Crystal record: Pt2NCl (P-4m2)

This crystal was built from Pt2NI (P-4m2; itself made from PtS by substitution) by replacing I by Cl.

The geometry is from PBEsol (Quantum ESPRESSO, 80 Ry cutoff) under symmetry constraints. Values from the machine-learned potential PET-OMAD-S follow a separate relaxation.

Computing times, on virtual CPUs of a shared server
Method | k-points | One run
PBEsol (Quantum ESPRESSO) | 10×10×5 | 2 min on 4 CPUs
SCAN (VASP) | 10×10×5 | not given
PET-OMAD-S | n/a | under 1 s on 1 CPU
One run is the wall time to compute the 4-atom cell from scratch, at fixed geometry with those k-points, plus any analysis of its bands, orbitals and charges, which differs between methods.

Tetragonal, P-4m2 (No. 115), with a = 3.030 Å, c = 6.523 Å
N 1a (0, 0, 0)
Cl 1d (0, 0, 1/2)
Pt 2g (1/2, 0, 0.201)

Pt has 2 Cl at 2.47 and 2 N at 2.00 Å.

Method | Formation energy (eV/atom) | Volume per atom (Å³) | Bulk modulus (GPa)
PBEsol | 0.277 | 14.97 | n/a
PET-OMAD-S | 0.314 | 14.99 | 139

It has no band gap in PBEsol.

At 0 K, PET-OMAD-S finds it unstable, with imaginary vibration in a supercell of 16 atoms (down to 54i cm⁻¹). In PBEsol it is unstable against its elements.